Hexagonal CdCu5 from first principles

This crystal was derived from CaCu5 (P6/mmm) by replacing Ca by Cd.

How was it computed?
Structure relaxed by r2SCAN in the program VASP. Relaxed separately: PBEsol (VASP), the machine-learned potential PET-OMAD-S and SCAN (VASP).

Computing times, on virtual CPUs of a shared server
Method | k-points | One run
r2SCAN (VASP) | 8×8×9 | not given
r2SCAN (GPAW) | 8×8×9 | 2 min on 6 CPUs
PBEsol (VASP) | 8×8×9 | not given
SCAN (VASP) | 8×8×9 | not given
PET-OMAD-S | n/a | under 1 s on 1 CPU
One run is the wall time to compute the 6-atom cell from scratch, at fixed geometry with those k-points, plus any analysis of its bands, orbitals and charges, which differs between methods.

A machine-learned potential finds that this structure, once disturbed, distorts and gains at least 19 meV per atom. The density of states is a broadened average over interpolated bands, and can be 20% or more from the value at the Fermi level itself.

Where are the atoms?
The crystal is hexagonal (P6/mmm). Its primitive cell in extended XYZ format, in Å:
6
Lattice="4.832 0 0 -2.416 4.1846 0 0 0 4.0893" pbc="T T T"
Cd 0 0 0
Cu 0 2.79 0
Cu 2.416 1.395 0
Cu 2.416 0 2.045
Cu 1.208 2.092 2.045
Cu -1.208 2.092 2.045

What does the calculation predict?
Property | Method and value
Formation energy (eV/atom) | r2SCAN gives 0.083, PBEsol gives 0.096, PET-OMAD-S gives 0.094, SCAN gives 0.082
Volume per atom (Å³) | r2SCAN gives 13.78, PBEsol gives 13.57, PET-OMAD-S gives 13.53, SCAN gives 13.49
Bulk modulus (GPa) | PBEsol gives 127, PET-OMAD-S gives 121
Density of states at E_F (states/eV per atom) | r2SCAN gives 0.32, PBEsol gives 0.34, SCAN gives 0.32
Shear modulus (GPa) | PBEsol gives 47, PET-OMAD-S gives 47
Debye temperature from elasticity (K) | PBEsol gives 324, PET-OMAD-S gives 324
Highest phonon at Γ (cm⁻¹) | PBEsol gives 327, PET-OMAD-S gives 327

It has no band gap in r2SCAN, and the states at the Fermi level are mainly Cu d and Cu p.

What is known of its stability?
At 0 K, PBEsol finds it unstable, with imaginary vibration at the zone centre (down to 49i cm⁻¹). In r2SCAN it is unstable against its elements.